Relaxed structures: Mg2Mo3O8

In Mg2Mo3O8, one Mo atom in 6 was replaced by Ag or Cd. All runs used one cell of 26 atoms, in which the atoms and the lattice relaxed.

Mg2Mo3O8 (P63mc), relaxed in r2SCAN+D3(BJ)-ATM (doubtful: this method may have relaxed the cell to another structure than the given one):
{"group": "P6_3mc", "cell": {"a": 5.745, "c": 10.291}, "sites": [["Mg", "2b", "1/3", "2/3", 0.0203], ["Mg", "2b", "1/3", "2/3", 0.4147], ["Mo", "6c", 0.1825, 0.365, 0.6997], ["O", "2a", 0, 0, 0.1027], ["O", "2b", "1/3", "2/3", 0.8372], ["O", "6c", 0.033, 0.5165, 0.5684], ["O", "6c", 0.169, 0.338, 0.2929]]}

Mg2Mo3O8 (P63mc), relaxed in r2SCAN0 (doubtful: this method may have relaxed the cell to another structure than the given one):
{"group": "P6_3mc", "cell": {"a": 5.703, "c": 10.296}, "sites": [["Mg", "2b", "1/3", "2/3", 0.0192], ["Mg", "2b", "1/3", "2/3", 0.4132], ["Mo", "6c", 0.1831, 0.3662, 0.6996], ["O", "2a", 0, 0, 0.1038], ["O", "2b", "1/3", "2/3", 0.8369], ["O", "6c", 0.033, 0.5165, 0.5699], ["O", "6c", 0.1688, 0.3376, 0.292]]}

Ag substituting for Mo in Mg2Mo3O8 (P63mc), 1 in 6, relaxed in r2SCAN (doubtful: this method may have relaxed the cell to another structure than the given one):
26
Lattice="5.9169 -0.0672 -0.0583 -3.0166 5.0906 0.0583 -0.0959 0.0554 9.9888" pbc="T T T"
O 2.931 0.114 0.647
O 4.267 2.428 0.647
O 1.57 2.442 0.704
O 5.897 -0.056 0.985
Mo 1.612 0.894 1.999
Mo 4.304 0.864 1.973
Mo 2.932 3.181 1.999
O 0.004 1.687 2.917
O 1.441 4.177 2.917
O -1.506 4.218 2.982
O 2.967 1.636 3.383
Mg 0.009 3.344 4.234
Mg 2.934 1.655 5.306
O 5.816 -0.009 5.618
O -1.222 2.463 5.655
O 0.156 4.85 5.655
O 1.34 2.575 5.864
Mo -0.142 1.568 6.972
Ag -1.638 4.294 6.98
Mo 1.471 4.363 6.972
O 4.127 0.966 7.885
O -0.077 3.393 8.041
O 1.115 1.147 8.187
O 2.465 3.484 8.187
Mg 2.767 1.751 9.186
Mg -0.113 3.414 9.999

Ag substituting for Mo in Mg2Mo3O8 (P63mc), 1 in 6, relaxed in PBEsol (doubtful: this method may have relaxed the cell to another structure than the given one):
26
Lattice="5.892 -0.0606 -0.047 -2.9985 5.0723 0.047 -0.0762 0.044 10.0083" pbc="T T T"
O 2.932 0.108 0.661
O 1.573 2.433 0.72
O 4.266 2.418 0.661
O -3.006 5.076 1.101
Mo 1.615 0.885 2.007
Mo 4.296 0.861 1.984
Mo 2.935 3.171 2.007
O 0.014 1.673 2.922
O 1.452 4.163 2.922
O -1.488 4.2 2.978
O 2.964 1.63 3.382
Mg 0.019 3.33 4.237
Mg 2.937 1.646 5.316
O 5.796 -0.005 5.621
O -1.204 2.459 5.669
O 0.162 4.825 5.669
O 1.35 2.562 5.883
Mo -0.123 1.556 6.978
Ag -1.645 4.291 6.979
Mo 1.484 4.341 6.978
O 4.128 0.958 7.9
O -0.08 3.387 8.029
O 1.118 1.155 8.221
O 2.453 3.466 8.221
Mg 2.782 1.735 9.219
Mg -0.076 3.385 9.994

Ag substituting for Mo in Mg2Mo3O8 (P63mc), 1 in 6, relaxed in r2SCAN+D3(BJ)-ATM (doubtful: this method may have relaxed the cell to another structure than the given one):
26
Lattice="5.9061 -0.0674 -0.0604 -3.0114 5.0811 0.0604 -0.0995 0.0575 9.9493" pbc="T T T"
O 2.924 0.113 0.64
O 4.259 2.425 0.64
O 1.566 2.438 0.697
O 5.882 -0.054 0.974
Mo 1.609 0.893 1.992
Mo 4.296 0.862 1.968
Mo 2.926 3.174 1.992
O 0.003 1.686 2.91
O 1.437 4.168 2.91
O -1.502 4.209 2.978
O 2.961 1.633 3.375
Mg 0.006 3.339 4.215
Mg 2.927 1.653 5.291
O 5.803 -0.008 5.583
O -1.224 2.462 5.63
O 0.151 4.842 5.63
O 1.337 2.571 5.838
Mo -0.143 1.566 6.943
Mo 1.467 4.355 6.943
Ag -1.64 4.289 6.951
O 4.115 0.967 7.853
O -0.081 3.389 8.008
O 1.111 1.145 8.161
O 2.459 3.479 8.161
Mg 2.76 1.749 9.153
Mg -0.117 3.41 9.96

Cd substituting for Mo in Mg2Mo3O8 (P63mc), 1 in 6, relaxed in r2SCAN (doubtful: this method may have relaxed the cell to another structure than the given one):
26
Lattice="5.9458 -0.0791 -0.064 -3.0415 5.1097 0.064 -0.1009 0.0583 10.0625" pbc="T T T"
Mg -0.014 3.362 0.202
O 2.96 0.12 0.645
O 4.28 2.408 0.645
O 1.616 2.421 0.672
O -3.049 5.114 1.111
Mo 1.633 0.894 1.997
Mo 4.326 0.856 1.976
Mo 2.947 3.169 1.997
O 0.01 1.698 2.921
O 1.439 4.173 2.921
O -1.512 4.227 2.989
O 2.988 1.629 3.388
Mg 0.003 3.352 4.188
Mg 3.011 1.615 5.298
O -1.253 2.571 5.71
O 0.051 4.83 5.71
O 1.376 2.559 5.788
O 5.622 0.108 5.931
Cd -1.698 4.334 6.947
Mo -0.079 1.835 7.081
Mo 1.275 4.181 7.081
O 4.235 0.909 7.883
O 1.206 1.13 8.128
O 2.529 3.421 8.128
O -0.179 3.457 8.321
Mg 2.862 1.701 9.22

Cd substituting for Mo in Mg2Mo3O8 (P63mc), 1 in 6, relaxed in PBEsol (doubtful: this method may have relaxed the cell to another structure than the given one):
26
Lattice="5.9294 -0.0789 -0.06 -3.033 5.0956 0.06 -0.0937 0.0541 10.0787" pbc="T T T"
Mg -0.007 3.348 0.202
O 2.957 0.118 0.657
O 1.619 2.41 0.68
O 4.273 2.397 0.657
O -3.037 5.098 1.119
Mo 1.632 0.886 2.002
Mo 4.319 0.851 1.983
Mo 2.945 3.16 2.002
O 0.015 1.687 2.921
O 1.443 4.16 2.921
O -1.506 4.214 2.989
O 2.983 1.622 3.382
Mg 0.006 3.341 4.194
Mg 3 1.613 5.303
O -1.247 2.566 5.715
O 0.051 4.813 5.715
O 1.369 2.554 5.803
O 5.604 0.109 5.937
Cd -1.693 4.322 6.952
Mo -0.078 1.829 7.091
Mo 1.273 4.169 7.091
O 4.225 0.905 7.889
O 1.206 1.127 8.145
O 2.524 3.409 8.145
O -0.175 3.445 8.332
Mg 2.865 1.691 9.243

Cd substituting for Mo in Mg2Mo3O8 (P63mc), 1 in 6, relaxed in r2SCAN+D3(BJ)-ATM (doubtful: this method may have relaxed the cell to another structure than the given one):
26
Lattice="5.9366 -0.0793 -0.0648 -3.037 5.1016 0.0648 -0.1025 0.0592 10.0181" pbc="T T T"
Mg -0.013 3.356 0.204
O 2.955 0.119 0.639
O 4.274 2.404 0.639
O 1.613 2.417 0.664
O -3.045 5.107 1.101
Mo 1.63 0.892 1.989
Mo 4.319 0.855 1.968
Mo 2.942 3.165 1.989
O 0.01 1.695 2.912
O 1.436 4.166 2.912
O -1.51 4.22 2.982
O 2.983 1.626 3.376
Mg 0.002 3.347 4.171
Mg 3.007 1.612 5.28
O -1.253 2.571 5.682
O 0.047 4.822 5.682
O 1.374 2.555 5.758
O 5.611 0.109 5.893
Cd -1.699 4.329 6.916
Mo -0.08 1.833 7.049
Mo 1.273 4.175 7.049
O 4.224 0.909 7.847
O 1.204 1.126 8.097
O 2.526 3.417 8.097
O -0.181 3.453 8.288
Mg 2.857 1.699 9.18

Cd substituting for Mo in Mg2Mo3O8 (P63mc), 1 in 6, relaxed in r2SCAN0 (doubtful: this method may have relaxed the cell to another structure than the given one):
26
Lattice="5.9003 -0.0809 -0.0651 -3.0202 5.0693 0.0651 -0.1025 0.0592 10.011" pbc="T T T"
Mg -0.014 3.334 0.199
O 2.934 0.12 0.647
O 4.243 2.387 0.647
O 1.606 2.399 0.673
O -3.029 5.074 1.108
Mo 1.623 0.889 1.985
Mo 4.284 0.852 1.962
Mo 2.922 3.138 1.985
O 0.01 1.683 2.899
O 1.427 4.138 2.899
O -1.503 4.193 2.967
O 2.962 1.616 3.371
Mg 0.003 3.324 4.16
Mg 2.995 1.596 5.268
O -1.238 2.549 5.689
O 0.054 4.786 5.689
O 1.37 2.535 5.775
O 5.575 0.107 5.915
Cd -1.69 4.302 6.898
Mo -0.078 1.827 7.05
Mo 1.259 4.142 7.05
O 4.202 0.9 7.842
O 1.187 1.126 8.083
O 2.498 3.398 8.083
O -0.188 3.434 8.274
Mg 2.838 1.687 9.164

Cd substituting for Mo in Mg2Mo3O8 (P63mc), 1 in 6, relaxed in HSE06 (doubtful: this method may have relaxed the cell to another structure than the given one):
26
Lattice="5.9201 -0.08 -0.064 -3.0293 5.087 0.064 -0.1002 0.0579 10.0861" pbc="T T T"
Mg -0.013 3.346 0.195
O 2.946 0.121 0.66
O 1.612 2.408 0.687
O 4.259 2.395 0.66
O -3.037 5.091 1.124
Mo 1.628 0.891 1.999
Mo 4.302 0.854 1.977
Mo 2.934 3.152 1.999
O 0.01 1.685 2.917
O 1.436 4.155 2.917
O -1.51 4.21 2.984
O 2.973 1.621 3.384
Mg 0.005 3.335 4.19
Mg 3.006 1.603 5.296
O -1.238 2.553 5.73
O 0.061 4.803 5.73
O 1.377 2.543 5.827
O 5.595 0.108 5.967
Cd -1.692 4.315 6.94
Mo -0.077 1.832 7.104
Mo 1.265 4.158 7.104
O 4.22 0.902 7.899
O 1.187 1.134 8.146
O 2.502 3.411 8.146
O -0.186 3.446 8.332
Mg 2.852 1.691 9.239
